Relaxed structures: Al2GaNP2

Hydrostatic pressure was applied to Al2GaNP2. The atoms and the lattice relaxed at each pressure.

Al2GaNP2 (P3m1), relaxed in PBE (VASP):
{"group": "P3m1", "cell": {"a": 3.684, "c": 9.014}, "sites": [["Al", "1a", 0, 0, 0.6334], ["Al", "1b", "1/3", "2/3", 0.9982], ["Ga", "1c", "2/3", "1/3", 0.3601], ["N", "1a", 0, 0, 0.4236], ["P", "1b", "1/3", "2/3", 0.7366], ["P", "1c", "2/3", "1/3", 0.0981]]}

Al2GaNP2 (P3m1), at 1.5 GPa, relaxed in PBE (VASP):
{"group": "P3m1", "cell": {"a": 3.662, "c": 8.978}, "sites": [["Al", "1a", 0, 0, 0.6331], ["Al", "1b", "1/3", "2/3", 0.9981], ["Ga", "1c", "2/3", "1/3", 0.3602], ["N", "1a", 0, 0, 0.4231], ["P", "1b", "1/3", "2/3", 0.7368], ["P", "1c", "2/3", "1/3", 0.0986]]}

Al2GaNP2 (P3m1), at 3 GPa, relaxed in PBE (VASP):
{"group": "P3m1", "cell": {"a": 3.641, "c": 8.945}, "sites": [["Al", "1a", 0, 0, 0.6329], ["Al", "1b", "1/3", "2/3", 0.998], ["Ga", "1c", "2/3", "1/3", 0.3603], ["N", "1a", 0, 0, 0.4226], ["P", "1b", "1/3", "2/3", 0.7371], ["P", "1c", "2/3", "1/3", 0.0991]]}

Al2GaNP2 (P3m1), at 4.5 GPa, relaxed in PBE (VASP):
{"group": "P3m1", "cell": {"a": 3.622, "c": 8.914}, "sites": [["Al", "1a", 0, 0, 0.6326], ["Al", "1b", "1/3", "2/3", 0.9979], ["Ga", "1c", "2/3", "1/3", 0.3605], ["N", "1a", 0, 0, 0.4221], ["P", "1b", "1/3", "2/3", 0.7373], ["P", "1c", "2/3", "1/3", 0.0995]]}
